Relaxed structures: Ba2TlSbO6

Biaxial strain was applied to Ba2TlSbO6 in the (001) plane. Positive strain is tensile. The atoms and the rest of the lattice relaxed, so that the only stress is the imposed one.

Ba2TlSbO6 (Fm-3m), unstable to distortion according to a learned potential, relaxed in HSE06 (VASP):
{"group": "Fm-3m", "cell": {"a": 8.4}, "sites": [["Ba", "8c", 0.25, 0.25, 0.25], ["O", "24e", 0, 0, 0.2639], ["Sb", "4b", 0, 0, 0.5], ["Tl", "4a", 0, 0, 0]]}

Ba2TlSbO6 (Fm-3m), unstable to distortion according to a learned potential, relaxed in PBEsol (Quantum ESPRESSO):
{"group": "Fm-3m", "cell": {"a": 8.417}, "sites": [["Ba", "8c", 0.25, 0.25, 0.25], ["O", "24e", 0, 0, 0.263], ["Sb", "4b", 0, 0, 0.5], ["Tl", "4a", 0, 0, 0]]}

Ba2TlSbO6 (Fm-3m), -1.5% biaxial strain in the (001) plane, relaxed in HSE06 (VASP):
{"group": "I4/mmm", "cell": {"a": 5.851, "c": 8.506}, "sites": [["Ba", "4d", 0, 0.5, 0.25], ["O", "4e", 0, 0, 0.2666], ["O", "8h", 0.2378, 0.2378, 0.5], ["Sb", "2b", 0, 0, 0.5], ["Tl", "2a", 0, 0, 0]]}

Ba2TlSbO6 (Fm-3m), -1.5% biaxial strain in the (001) plane, relaxed in PBEsol (Quantum ESPRESSO):
{"group": "I4/mmm", "cell": {"a": 5.863, "c": 8.518}, "sites": [["Ba", "4d", 0, 0.5, 0.25], ["O", "4e", 0, 0, 0.2655], ["O", "8h", 0.2386, 0.2386, 0.5], ["Sb", "2b", 0, 0, 0.5], ["Tl", "2a", 0, 0, 0]]}

Ba2TlSbO6 (Fm-3m), -1.5% biaxial strain in the (001) plane, relaxed in r2SCAN (VASP):
{"group": "I4/mmm", "cell": {"a": 5.867, "c": 8.532}, "sites": [["Ba", "4d", 0, 0.5, 0.25], ["O", "4e", 0, 0, 0.2672], ["O", "8h", 0.2376, 0.2376, 0.5], ["Sb", "2b", 0, 0, 0.5], ["Tl", "2a", 0, 0, 0]]}

Ba2TlSbO6 (Fm-3m), -3% biaxial strain in the (001) plane, relaxed in HSE06 (VASP):
{"group": "I4/mmm", "cell": {"a": 5.762, "c": 8.622}, "sites": [["Ba", "4d", 0, 0.5, 0.25], ["O", "4e", 0, 0, 0.2691], ["O", "8h", 0.2392, 0.2392, 0.5], ["Sb", "2b", 0, 0, 0.5], ["Tl", "2a", 0, 0, 0]]}

Ba2TlSbO6 (Fm-3m), -3% biaxial strain in the (001) plane, relaxed in PBEsol (Quantum ESPRESSO):
{"group": "I4/mmm", "cell": {"a": 5.773, "c": 8.619}, "sites": [["Ba", "4d", 0, 0.5, 0.25], ["O", "4e", 0, 0, 0.2678], ["O", "8h", 0.2399, 0.2399, 0.5], ["Sb", "2b", 0, 0, 0.5], ["Tl", "2a", 0, 0, 0]]}

Ba2TlSbO6 (Fm-3m), -3% biaxial strain in the (001) plane, relaxed in r2SCAN (VASP):
{"group": "I4/mmm", "cell": {"a": 5.777, "c": 8.641}, "sites": [["Ba", "4d", 0, 0.5, 0.25], ["O", "4e", 0, 0, 0.2694], ["O", "8h", 0.2389, 0.2389, 0.5], ["Sb", "2b", 0, 0, 0.5], ["Tl", "2a", 0, 0, 0]]}

Ba2TlSbO6 (Fm-3m), -4.5% biaxial strain in the (001) plane, relaxed in HSE06 (VASP):
{"group": "I4/mmm", "cell": {"a": 5.673, "c": 8.741}, "sites": [["Ba", "4d", 0, 0.5, 0.25], ["O", "4e", 0, 0, 0.2712], ["O", "8h", 0.2402, 0.2402, 0.5], ["Sb", "2b", 0, 0, 0.5], ["Tl", "2a", 0, 0, 0]]}

Ba2TlSbO6 (Fm-3m), -4.5% biaxial strain in the (001) plane, relaxed in PBEsol (Quantum ESPRESSO):
{"group": "I4/mmm", "cell": {"a": 5.684, "c": 8.728}, "sites": [["Ba", "4d", 0, 0.5, 0.25], ["O", "4e", 0, 0, 0.2696], ["O", "8h", 0.2407, 0.2407, 0.5], ["Sb", "2b", 0, 0, 0.5], ["Tl", "2a", 0, 0, 0]]}

Ba2TlSbO6 (Fm-3m), -4.5% biaxial strain in the (001) plane, relaxed in r2SCAN (VASP):
{"group": "I4/mmm", "cell": {"a": 5.688, "c": 8.755}, "sites": [["Ba", "4d", 0, 0.5, 0.25], ["O", "4e", 0, 0, 0.2714], ["O", "8h", 0.2399, 0.2399, 0.5], ["Sb", "2b", 0, 0, 0.5], ["Tl", "2a", 0, 0, 0]]}

Ba2TlSbO6 (Fm-3m), -4.5% biaxial strain in the (001) plane, other dimensions held, relaxed in HSE06 (VASP):
{"group": "I4/mmm", "cell": {"a": 5.673, "c": 8.401}, "sites": [["Ba", "4d", 0, 0.5, 0.25], ["O", "4e", 0, 0, 0.266], ["O", "8h", 0.2394, 0.2394, 0.5], ["Sb", "2b", 0, 0, 0.5], ["Tl", "2a", 0, 0, 0]]}

Ba2TlSbO6 (Fm-3m), -4.5% biaxial strain in the (001) plane, other dimensions held, relaxed in PBEsol (Quantum ESPRESSO):
{"group": "I4/mmm", "cell": {"a": 5.684, "c": 8.417}, "sites": [["Ba", "4d", 0, 0.5, 0.25], ["O", "4e", 0, 0, 0.2653], ["O", "8h", 0.24, 0.24, 0.5], ["Sb", "2b", 0, 0, 0.5], ["Tl", "2a", 0, 0, 0]]}

Ba2TlSbO6 (Fm-3m), -4.5% biaxial strain in the (001) plane, other dimensions held, relaxed in r2SCAN (VASP):
{"group": "I4/mmm", "cell": {"a": 5.688, "c": 8.423}, "sites": [["Ba", "4d", 0, 0.5, 0.25], ["O", "4e", 0, 0, 0.2665], ["O", "8h", 0.2391, 0.2391, 0.5], ["Sb", "2b", 0, 0, 0.5], ["Tl", "2a", 0, 0, 0]]}
